Relaxed structures: Ag

Films of Ag with (001) faces were cut to different thicknesses. Each has the bulk's composition, and bare surfaces. The in-plane lattice was held at the bulk's, and all atoms relaxed.

The (001) surface of Ag (Fm-3m), 6.2 Å film, relaxed in PBE (VASP):
3
Lattice="2.9317 0 0 0 2.9317 0 0 0 17.1475" pbc="T T F"
Ag 1.466 1.466 6.542
Ag 0 0 8.574
Ag 1.466 1.466 10.606

The (001) surface of Ag (Fm-3m), 8.3 Å film, relaxed in PBE (VASP):
4
Lattice="2.9317 0 0 0 2.9317 0 0 0 19.2213" pbc="T T F"
Ag 1.466 1.466 6.545
Ag 0 0 8.577
Ag 1.466 1.466 10.644
Ag 0 0 12.676

The (001) surface of Ag (Fm-3m), 10.4 Å film, relaxed in PBE (VASP):
5
Lattice="2.9317 0 0 0 2.9317 0 0 0 21.295" pbc="T T F"
Ag 1.466 1.466 6.541
Ag 0 0 8.569
Ag 1.466 1.466 10.648
Ag 0 0 12.726
Ag 1.466 1.466 14.754

The (001) surface of Ag (Fm-3m), 12.4 Å film, relaxed in PBE (VASP):
6
Lattice="2.9317 0 0 0 2.9317 0 0 0 23.3688" pbc="T T F"
Ag 1.466 1.466 6.55
Ag 0 0 8.577
Ag 1.466 1.466 10.651
Ag 0 0 12.717
Ag 1.466 1.466 14.792
Ag 0 0 16.819
